Computed properties of ZnIn2GeO6 (R-3)

The starting structure is that of LaAlO3 (R-3c), with La replaced by In and Al replaced by equal parts of Zn and Ge in one ordered arrangement.

We optimised the atoms and lattice with plane-wave PBE in VASP, keeping the symmetry. We then ran the hybrid HSE06@PBE (GPAW) on the result. For comparison we relaxed it with the machine-learned potential SevenNet-l3i5.

Computing times, on virtual CPUs of a shared server
Method | k-points | One run
PBE (VASP) | 6×6×6 | not given
HSE06@PBE (GPAW) | 4×4×4 | 5.5 min on 4 CPUs
SevenNet-l3i5 | n/a | under 1 s on 1 CPU
One run is the wall time to compute the 10-atom cell from scratch, at fixed geometry with those k-points, plus any analysis of its bands, orbitals and charges, which differs between methods.

The HSE06@PBE k-mesh misses a band edge, which was reached by a step of 0.09 eV along the PBE bands.

The crystal is trigonal (R-3). Its primitive cell in JSON:
{"lattice_angstrom": [[2.7103, -1.5648, -4.565], [-2.7103, -1.5648, -4.565], [0.0, 3.1296, -4.565]], "species": ["O", "O", "O", "O", "O", "O", "Zn", "Ge", "In", "In"], "fractional": [[0.7855, 0.1164, 0.3533], [0.3533, 0.7855, 0.1164], [0.1164, 0.3533, 0.7855], [0.2145, 0.8836, 0.6467], [0.8836, 0.6467, 0.2145], [0.6467, 0.2145, 0.8836], [0.5, 0.5, 0.5], [0.0, 0.0, 0.0], [0.7804, 0.7804, 0.7804], [0.2196, 0.2196, 0.2196]]}

At 0 K, SevenNet-l3i5 finds no imaginary vibration in a supercell of 80 atoms.

Property | Method and value
Band gap (eV) | PBE gives 1.15, HSE06@PBE gives 2.71
Formation energy (eV/atom) | PBE gives −1.469, SevenNet-l3i5 gives −1.477
Volume per atom (Å³) | PBE gives 11.62, SevenNet-l3i5 gives 11.64
Bulk modulus (GPa) | SevenNet-l3i5 gives 130

In PBE the gap is nearly direct; the valence edge is mainly O p; the conduction edge is mainly O s and In s.